Relaxed structures: CdZn4SSe4

One point defect at a time was put into CdZn4SSe4: Zn vacancy (next to 4 Se); S interstitial; H interstitial. The perfect cell has 30 atoms. Its lattice was held, and the atoms relaxed.

CdZn4SSe4 (I-4m2), relaxed in r2SCAN:
{"group": "I-4m2", "cell": {"a": 4.019, "c": 28.692}, "sites": [["Cd", "2b", 0, 0, 0.5], ["S", "2d", 0, 0.5, 0.75], ["Se", "4f", 0, 0.5, 0.1569], ["Se", "4f", 0, 0.5, 0.559], ["Zn", "4e", 0, 0, 0.1078], ["Zn", "4e", 0, 0, 0.294]]}

A neutral Zn vacancy (next to 4 Se) in CdZn4SSe4 (I-4m2), 30-atom cell, relaxed in r2SCAN:
29
Lattice="4.0191 4.0191 0 4.0191 -8.0382 0 2.0095 2.0095 -14.3461" pbc="T T T"
Se 4.021 -2.004 -12.69
Se 8.038 -2.01 -12.664
Se 4.018 2.004 -12.69
Zn 6.018 -2.014 -11.262
Zn 2.02 2.014 -11.262
Zn 6.029 2.01 -11.276
Se 6.029 -4.019 -9.836
Se 6.029 0.001 -9.842
Se 6.029 4.018 -9.842
Zn 4.017 -4.013 -8.405
Zn 4.019 0 -8.404
Zn 4.021 4.013 -8.405
S 8.038 -2.01 -7.153
S 4.018 -2.009 -7.146
S 4.02 2.009 -7.146
Zn 6.032 -1.962 -5.856
Zn 2.006 1.962 -5.856
Zn 6.029 2.01 -5.809
Se 6.029 -4.019 -4.487
Se 2.065 0.001 -4.435
Se 5.973 -0.001 -4.435
Zn 3.978 -3.978 -3.087
Zn 4.06 3.978 -3.087
Se 4.013 -1.913 -1.798
Se 4.025 1.913 -1.798
Se 4.019 -6.029 -1.683
Cd 2.01 -2.01 -0.114
Cd 5.939 -2.027 -0.059
Cd 2.099 2.027 -0.059

A neutral Zn vacancy (next to 4 Se) in CdZn4SSe4 (I-4m2), 30-atom cell, relaxed in PBEsol:
29
Lattice="3.995 3.995 0 3.995 -7.9901 0 1.9975 1.9975 -14.2454" pbc="T T T"
Se 3.996 -1.988 -12.619
Se 7.99 -1.998 -12.597
Se 3.994 1.988 -12.619
Zn 5.983 -2.003 -11.194
Zn 2.007 2.003 -11.194
Zn 5.993 1.998 -11.206
Se 5.993 -3.995 -9.768
Se 5.993 -0.001 -9.774
Se 5.992 3.996 -9.774
Zn 3.994 -3.99 -8.338
Zn 3.995 0 -8.337
Zn 3.996 3.99 -8.338
S 3.991 -1.998 -7.082
S 7.99 -1.998 -7.088
S 3.999 1.998 -7.082
Zn 5.996 -1.941 -5.799
Zn 1.994 1.941 -5.799
Zn 5.993 1.998 -5.749
Se 5.993 -3.995 -4.444
Se 2.093 0 -4.363
Se 5.897 0 -4.363
Zn 3.948 -3.948 -3.06
Zn 4.042 3.948 -3.06
Se 3.985 -1.853 -1.821
Se 4.005 1.853 -1.821
Se 3.995 -5.993 -1.666
Cd 1.998 -1.998 -0.137
Cd 5.886 -2.012 -0.076
Cd 2.104 2.012 -0.076

A neutral S interstitial in CdZn4SSe4 (I-4m2), 30-atom cell, relaxed in r2SCAN:
31
Lattice="4.0191 4.0191 0 4.0191 -8.0382 0 2.0095 2.0095 -14.3461" pbc="T T T"
Cd 4.107 -0.008 -14.336
S 9.224 -1.999 -13.181
Se 6.944 -2.046 -13.134
Se 3.935 -2.04 -12.638
Se 4.235 2.014 -12.641
Zn 2.235 2.008 -11.18
Zn 6.085 1.999 -11.136
Zn 5.858 -2.027 -11.034
Se 6.062 -4.062 -9.766
Se 2.066 0.012 -9.795
Se 6.059 -0.001 -9.747
Zn 4.06 -4.054 -8.364
Zn 4.048 0.002 -8.361
Zn 4.073 4.02 -8.395
S 4.074 -2.026 -7.167
S 8.089 -2.032 -7.154
S 4.071 2.016 -7.159
Zn 6.083 -2.02 -5.915
Zn 2.06 2 -5.915
Zn 6.085 1.997 -5.92
Se 6.089 -4.029 -4.552
Se 2.074 -0.012 -4.554
Se 6.101 -0.01 -4.551
Zn 4.094 -3.995 -3.151
Zn 4.087 -0.014 -3.172
Zn 4.076 3.979 -3.164
Se 4.116 -6.043 -1.857
Se 4.068 -1.986 -1.765
Se 4.155 1.97 -1.778
Cd 6.16 -1.876 -0.139
Cd 2.104 1.842 -0.143

A neutral S interstitial in CdZn4SSe4 (I-4m2), 30-atom cell, relaxed in PBEsol:
31
Lattice="3.995 3.995 0 3.995 -7.9901 0 1.9975 1.9975 -14.2454" pbc="T T T"
Se 6.863 -2.03 -13.068
S 9.169 -1.993 -13.116
Se 3.913 -2.02 -12.558
Se 4.19 1.995 -12.561
Zn 2.196 1.996 -11.109
Zn 6.039 1.986 -11.065
Zn 5.829 -2.014 -10.955
Se 6.023 -4.041 -9.697
Se 2.049 0.011 -9.731
Se 6.021 0.003 -9.678
Zn 4.034 -4.027 -8.301
Zn 4.02 0.002 -8.302
Zn 4.047 3.993 -8.334
S 4.05 -2.012 -7.114
S 8.041 -2.021 -7.104
S 4.046 2.003 -7.106
Zn 6.048 -2.008 -5.874
Zn 2.047 1.988 -5.873
Zn 6.049 1.985 -5.877
Se 6.056 -4.004 -4.516
Se 2.063 -0.012 -4.517
Se 6.071 -0.011 -4.514
Zn 4.075 -3.972 -3.12
Zn 4.066 -0.017 -3.147
Zn 4.054 3.959 -3.135
Se 4.106 -6.006 -1.829
Se 4.137 1.958 -1.762
Se 4.06 -1.975 -1.742
Cd 6.137 -1.868 -0.125
Cd 2.108 1.838 -0.131
Cd 2.095 -2.006 -0.002

A neutral H interstitial in CdZn4SSe4 (I-4m2), 30-atom cell, spin-polarized, relaxed in r2SCAN:
31
Lattice="4.0191 4.0191 0 4.0191 -8.0382 0 2.0095 2.0095 -14.3461" pbc="T T T"
Cd 7.859 0.011 -14.044
Se 3.979 2.006 -12.696
Se 7.949 -2.115 -12.562
Se 3.94 -1.893 -12.553
Zn 6 -6.038 -11.268
Zn 5.948 -2.035 -11.178
Zn 5.93 2.048 -11.217
Se 6.02 -4.055 -9.836
Se 6.024 0.015 -9.847
Se 6.014 4.042 -9.824
Zn 4.019 -4.024 -8.456
Zn 4.021 -0.002 -8.452
Zn 8.032 -4.012 -8.437
S 4.059 -2.017 -7.22
S 8.065 -2 -7.204
S 4.048 2.008 -7.207
Zn 6.069 -1.981 -5.971
Zn 2.039 2.004 -5.96
Zn 6.072 1.984 -5.985
Se 6.103 -3.993 -4.606
Se 2.109 -0.034 -4.603
Se 6.064 0.006 -4.544
Zn 4.089 -3.933 -3.22
Zn 4.104 3.931 -3.25
Zn 4.062 -0.004 -3.112
Se 4.465 -6.034 -2.06
Se 4.098 -2.014 -1.722
Se 4.11 2.018 -1.734
H 3.23 -6.039 -0.88
Cd 2.088 -2.026 -0.046
Cd 2.119 2.025 -0.013

A neutral H interstitial in CdZn4SSe4 (I-4m2), 30-atom cell, spin-polarized, relaxed in PBEsol:
31
Lattice="3.995 3.995 0 3.995 -7.9901 0 1.9975 1.9975 -14.2454" pbc="T T T"
Cd 4.091 4.009 -14.23
Cd 7.812 0.017 -13.941
Se 3.971 1.984 -12.605
Se 7.924 -2.091 -12.469
Se 3.939 -1.875 -12.469
Zn 1.992 1.986 -11.18
Zn 5.93 -2.019 -11.094
Zn 5.913 2.034 -11.139
Se 5.996 -4.03 -9.762
Se 5.998 0.018 -9.773
Se 5.988 4.015 -9.75
Zn 4.004 -4 -8.39
Zn 7.992 -3.988 -8.369
Zn 4.005 -0.002 -8.385
S 4.038 -2.006 -7.164
S 4.026 1.995 -7.151
S 8.02 -1.988 -7.149
Zn 6.034 -1.969 -5.927
Zn 2.028 1.992 -5.919
Zn 6.037 1.97 -5.941
Se 6.064 -3.971 -4.566
Se 2.091 -0.033 -4.566
Se 6.018 0.005 -4.505
Zn 4.058 -3.903 -3.2
Zn 4.077 3.896 -3.222
Zn 4.027 -0.002 -3.083
Se 4.432 -5.999 -2.028
Se 4.069 -2.002 -1.707
Se 4.059 2.004 -1.707
H 7.107 -2.012 -1.033
Cd 2.067 -2.014 -0.054
